Orthorhombic TiWCo5RuAl4 from first principles

This crystal was built from TiRu3Al2 (Cmmm; itself made from RuAl by substitution) by making a 1 + 1 superlattice of Ti and W (010) planes ({110} on the underlying cubic axes), then replacing 83.3% of the Ru by Co in an ordered pattern.

How was it computed?
The geometry is from r2SCAN (VASP, 450 eV cutoff) under symmetry constraints. Values from PBEsol (VASP) and the machine-learned potential PET-OMat-S follow a separate relaxation.

Computing times, on virtual CPUs of a shared Intel Xeon server
Method | k-points | One run
r2SCAN (VASP) | 11×8×3 | not given
PBEsol (VASP) | 11×8×3 | not given
PET-OMat-S | n/a | under 1 s on 1 CPU
PBEsol+DMFT (w2dynamics) | 12×8×4 | 18 min on 16 CPUs
One run is the wall time to compute the 12-atom cell from scratch, at fixed geometry with those k-points, plus any analysis of its bands, orbitals and charges, which differs between methods. DMFT's k-points and times are for primitive cells, which can have fewer atoms, and one run covers its bands and all the iterations of its loop.

r2SCAN tends to overstate a metal's moments. The spins were started parallel, and another order may lie lower.

Where are the atoms?
The crystal is orthorhombic (Pmmm). Its primitive cell in POSCAR format:
TiWCo5RuAl4
1.0
2.9409 0 0
0 4.1596 0
0 0 12.2861
Al W Ti Co Ru
4 1 1 5 1
Direct
0 0 0.1767
0 0.5 0.6651
0 0.5 0.3349
0 0 0.8233
0 0.5 0
0 0 0.5
0.5 0 0.3376
0.5 0.5 0.8336
0.5 0.5 0.5
0.5 0.5 0.1664
0.5 0 0.6624
0.5 0 0

What is known of its stability?
At 0 K, PET-OMat-S finds no imaginary vibration in a supercell of 48 atoms. Its r2SCAN energy of mixing from TiWRu6Al4 and TiWCo6Al4 in the Pmmm structure is +30 meV/atom.

What does the calculation predict?
Method | Formation energy (eV/atom) | Spin moment per atom (μB) | Volume per atom (Å³) | Bulk modulus (GPa)
r2SCAN | −0.441 | 0.25 | 12.52 | n/a
PBEsol | −0.456 | 0.20 | 12.30 | n/a
PET-OMat-S | −0.432 | n/a | 12.70 | 179

It has no band gap in r2SCAN. Dynamical mean-field theory (PBEsol+DMFT in w2dynamics; U = 7.3 eV and J = 0.88 eV on Co d; U = 4.7 eV and J = 0.62 eV on Ru d; U = 3.7 eV and J = 0.57 eV on Ti d) describes the paramagnet at 600 K. Such results depend on U and J. The paramagnet is a Fermi liquid. It has a mass enhancement of 1.5 and no large unscreened d moment.